Relaxed structures: Sn5GeSi10

Biaxial strain was applied to Sn5GeSi10 in the (100) plane. Positive strain is tensile. Indices refer to the conventional cell of the ordered crystal (P2). The atoms and the rest of the lattice relaxed, so that the only stress is the imposed one.

Sn5GeSi10 (P2), relaxed in LDA (SIESTA):
{"group": "P2", "cell": {"a": 5.751, "b": 11.557, "c": 5.784, "beta": 90.15}, "sites": [["Ge", "1c", 0.5, 0.6424, 0], ["Si", "1b", 0, 0.1192, 0.5], ["Si", "1b", 0, 0.6426, 0.5], ["Si", "1d", 0.5, 0.3613, 0.5], ["Si", "1d", 0.5, 0.8766, 0.5], ["Si", "2e", 0.2481, 0.2413, 0.7234], ["Si", "2e", 0.2483, 0.998, 0.2762], ["Si", "2e", 0.2608, 0.755, 0.7372], ["Sn", "1a", 0, 0.3606, 0], ["Sn", "1a", 0, 0.8767, 0], ["Sn", "1c", 0.5, 0.1194, 0], ["Sn", "2e", 0.259, 0.5063, 0.2608]]}

Sn5GeSi10 (P2), -1% biaxial strain in the (100) plane, relaxed in r2SCAN (VASP):
{"group": "P2", "cell": {"a": 5.756, "b": 11.502, "c": 5.826, "beta": 90.16}, "sites": [["Ge", "1b", 0, 0.3574, 0.5], ["Si", "1c", 0.5, 0.357, 0], ["Si", "1c", 0.5, 0.8808, 0], ["Si", "1d", 0.5, 0.1234, 0.5], ["Si", "1d", 0.5, 0.6392, 0.5], ["Si", "2e", 0.2625, 0.2449, 0.7387], ["Si", "2e", 0.2767, 0.002, 0.2481], ["Si", "2e", 0.2768, 0.7589, 0.7522], ["Sn", "1a", 0, 0.1234, 0], ["Sn", "1a", 0, 0.6394, 0], ["Sn", "1b", 0, 0.8807, 0.5], ["Sn", "2e", 0.2608, 0.4935, 0.2593]]}

Sn5GeSi10 (P2), -1% biaxial strain in the (100) plane, relaxed in PBEsol (VASP):
{"group": "P2", "cell": {"a": 5.749, "b": 11.476, "c": 5.814, "beta": 90.17}, "sites": [["Ge", "1b", 0, 0.3573, 0.5], ["Si", "1c", 0.5, 0.3568, 0], ["Si", "1c", 0.5, 0.8808, 0], ["Si", "1d", 0.5, 0.1234, 0.5], ["Si", "1d", 0.5, 0.6391, 0.5], ["Si", "2e", 0.2627, 0.2449, 0.7386], ["Si", "2e", 0.277, 0.0021, 0.2481], ["Si", "2e", 0.2771, 0.7589, 0.7519], ["Sn", "1a", 0, 0.1235, 0], ["Sn", "1a", 0, 0.6396, 0], ["Sn", "1b", 0, 0.8808, 0.5], ["Sn", "2e", 0.2611, 0.4934, 0.2592]]}

Sn5GeSi10 (P2), -1% biaxial strain in the (100) plane, relaxed in LDA (SIESTA):
{"group": "P2", "cell": {"a": 5.726, "b": 11.443, "c": 5.804, "beta": 90.14}, "sites": [["Ge", "1b", 0, 0.3575, 0.5], ["Si", "1c", 0.5, 0.3571, 0], ["Si", "1c", 0.5, 0.8807, 0], ["Si", "1d", 0.5, 0.1235, 0.5], ["Si", "1d", 0.5, 0.6389, 0.5], ["Si", "2e", 0.2627, 0.245, 0.7391], ["Si", "2e", 0.2765, 0.7588, 0.7519], ["Si", "2e", 0.2766, 0.002, 0.2483], ["Sn", "1a", 0, 0.1234, 0], ["Sn", "1a", 0, 0.6393, 0], ["Sn", "1b", 0, 0.8807, 0.5], ["Sn", "2e", 0.2612, 0.4936, 0.259]]}

Sn5GeSi10 (P2), +1% biaxial strain in the (100) plane, relaxed in r2SCAN (VASP):
{"group": "P2", "cell": {"a": 5.734, "b": 11.734, "c": 5.872, "beta": 90.15}, "sites": [["Ge", "1c", 0.5, 0.6424, 0], ["Si", "1b", 0, 0.1192, 0.5], ["Si", "1b", 0, 0.6427, 0.5], ["Si", "1d", 0.5, 0.361, 0.5], ["Si", "1d", 0.5, 0.8765, 0.5], ["Si", "2e", 0.2477, 0.2412, 0.7235], ["Si", "2e", 0.2482, 0.998, 0.2764], ["Si", "2e", 0.261, 0.7551, 0.7377], ["Sn", "1a", 0, 0.3607, 0], ["Sn", "1a", 0, 0.8769, 0], ["Sn", "1c", 0.5, 0.1194, 0], ["Sn", "2e", 0.2592, 0.5063, 0.2604]]}

Sn5GeSi10 (P2), +1% biaxial strain in the (100) plane, relaxed in PBEsol (VASP):
{"group": "P2", "cell": {"a": 5.71, "b": 11.707, "c": 5.865, "beta": 90.16}, "sites": [["Ge", "1c", 0.5, 0.6426, 0], ["Si", "1b", 0, 0.119, 0.5], ["Si", "1b", 0, 0.6427, 0.5], ["Si", "1d", 0.5, 0.3611, 0.5], ["Si", "1d", 0.5, 0.8765, 0.5], ["Si", "2e", 0.2479, 0.2411, 0.723], ["Si", "2e", 0.2483, 0.998, 0.2765], ["Si", "2e", 0.2611, 0.755, 0.7372], ["Sn", "1a", 0, 0.3604, 0], ["Sn", "1a", 0, 0.8768, 0], ["Sn", "1c", 0.5, 0.1195, 0], ["Sn", "2e", 0.2593, 0.5064, 0.2605]]}

Sn5GeSi10 (P2), +1% biaxial strain in the (100) plane, relaxed in LDA (SIESTA):
{"group": "P2", "cell": {"a": 5.7, "b": 11.674, "c": 5.842, "beta": 90.15}, "sites": [["Ge", "1c", 0.5, 0.6422, 0], ["Si", "1b", 0, 0.1192, 0.5], ["Si", "1b", 0, 0.6425, 0.5], ["Si", "1d", 0.5, 0.3614, 0.5], ["Si", "1d", 0.5, 0.8765, 0.5], ["Si", "2e", 0.2481, 0.2413, 0.7235], ["Si", "2e", 0.2484, 0.9981, 0.2761], ["Si", "2e", 0.2607, 0.755, 0.7373], ["Sn", "1a", 0, 0.3607, 0], ["Sn", "1a", 0, 0.8768, 0], ["Sn", "1c", 0.5, 0.1195, 0], ["Sn", "2e", 0.2589, 0.5062, 0.2606]]}

Sn5GeSi10 (P2), +2% biaxial strain in the (100) plane, relaxed in r2SCAN (VASP):
{"group": "P2", "cell": {"a": 5.684, "b": 11.85, "c": 5.93, "beta": 90.15}, "sites": [["Ge", "1c", 0.5, 0.6423, 0], ["Si", "1b", 0, 0.1192, 0.5], ["Si", "1b", 0, 0.6427, 0.5], ["Si", "1d", 0.5, 0.361, 0.5], ["Si", "1d", 0.5, 0.8765, 0.5], ["Si", "2e", 0.2478, 0.2412, 0.7235], ["Si", "2e", 0.2482, 0.9981, 0.2763], ["Si", "2e", 0.261, 0.7551, 0.7376], ["Sn", "1a", 0, 0.3606, 0], ["Sn", "1a", 0, 0.877, 0], ["Sn", "1c", 0.5, 0.1195, 0], ["Sn", "2e", 0.2591, 0.5063, 0.2603]]}

Sn5GeSi10 (P2), +2% biaxial strain in the (100) plane, relaxed in PBEsol (VASP):
{"group": "P2", "cell": {"a": 5.658, "b": 11.823, "c": 5.923, "beta": 90.16}, "sites": [["Ge", "1c", 0.5, 0.6424, 0], ["Si", "1b", 0, 0.1191, 0.5], ["Si", "1b", 0, 0.6427, 0.5], ["Si", "1d", 0.5, 0.3612, 0.5], ["Si", "1d", 0.5, 0.8765, 0.5], ["Si", "2e", 0.248, 0.2412, 0.7231], ["Si", "2e", 0.2483, 0.9981, 0.2764], ["Si", "2e", 0.2611, 0.755, 0.7374], ["Sn", "1a", 0, 0.3604, 0], ["Sn", "1a", 0, 0.8769, 0], ["Sn", "1c", 0.5, 0.1195, 0], ["Sn", "2e", 0.2592, 0.5064, 0.2604]]}

Sn5GeSi10 (P2), +2% biaxial strain in the (100) plane, relaxed in LDA (SIESTA):
{"group": "P2", "cell": {"a": 5.649, "b": 11.789, "c": 5.9, "beta": 90.14}, "sites": [["Ge", "1c", 0.5, 0.6421, 0], ["Si", "1b", 0, 0.1193, 0.5], ["Si", "1b", 0, 0.6423, 0.5], ["Si", "1d", 0.5, 0.3615, 0.5], ["Si", "1d", 0.5, 0.8764, 0.5], ["Si", "2e", 0.2481, 0.2414, 0.7237], ["Si", "2e", 0.2484, 0.9981, 0.276], ["Si", "2e", 0.2606, 0.7549, 0.7374], ["Sn", "1a", 0, 0.3607, 0], ["Sn", "1a", 0, 0.877, 0], ["Sn", "1c", 0.5, 0.1196, 0], ["Sn", "2e", 0.2589, 0.5061, 0.2604]]}

Sn5GeSi10 (P2), +2% biaxial strain in the (100) plane, other dimensions held, relaxed in r2SCAN (VASP):
{"group": "P2", "cell": {"a": 5.78, "b": 11.85, "c": 5.93, "beta": 90.16}, "sites": [["Ge", "1c", 0.5, 0.6421, 0], ["Si", "1b", 0, 0.1193, 0.5], ["Si", "1b", 0, 0.6425, 0.5], ["Si", "1d", 0.5, 0.361, 0.5], ["Si", "1d", 0.5, 0.8766, 0.5], ["Si", "2e", 0.2477, 0.2412, 0.7239], ["Si", "2e", 0.2481, 0.9981, 0.276], ["Si", "2e", 0.2609, 0.7552, 0.7379], ["Sn", "1a", 0, 0.3608, 0], ["Sn", "1a", 0, 0.8769, 0], ["Sn", "1c", 0.5, 0.1195, 0], ["Sn", "2e", 0.2591, 0.5062, 0.2602]]}

Sn5GeSi10 (P2), +2% biaxial strain in the (100) plane, other dimensions held, relaxed in PBEsol (VASP):
{"group": "P2", "cell": {"a": 5.758, "b": 11.823, "c": 5.923, "beta": 90.11}, "sites": [["Ge", "1c", 0.5, 0.6423, 0], ["Si", "1b", 0, 0.1192, 0.5], ["Si", "1b", 0, 0.6427, 0.5], ["Si", "1d", 0.5, 0.3611, 0.5], ["Si", "1d", 0.5, 0.8766, 0.5], ["Si", "2e", 0.2479, 0.2411, 0.7235], ["Si", "2e", 0.2482, 0.998, 0.2762], ["Si", "2e", 0.261, 0.7551, 0.7374], ["Sn", "1a", 0, 0.3607, 0], ["Sn", "1a", 0, 0.8769, 0], ["Sn", "1c", 0.5, 0.1195, 0], ["Sn", "2e", 0.2591, 0.5063, 0.2604]]}

Sn5GeSi10 (P2), +2% biaxial strain in the (100) plane, other dimensions held, relaxed in LDA (SIESTA):
{"group": "P2", "cell": {"a": 5.751, "b": 11.789, "c": 5.9, "beta": 90.19}, "sites": [["Ge", "1c", 0.5, 0.642, 0], ["Si", "1b", 0, 0.1193, 0.5], ["Si", "1b", 0, 0.6423, 0.5], ["Si", "1d", 0.5, 0.3614, 0.5], ["Si", "1d", 0.5, 0.8766, 0.5], ["Si", "2e", 0.2481, 0.2413, 0.724], ["Si", "2e", 0.2483, 0.9981, 0.2758], ["Si", "2e", 0.2605, 0.755, 0.7375], ["Sn", "1a", 0, 0.3609, 0], ["Sn", "1a", 0, 0.8768, 0], ["Sn", "1c", 0.5, 0.1195, 0], ["Sn", "2e", 0.2588, 0.5062, 0.2603]]}
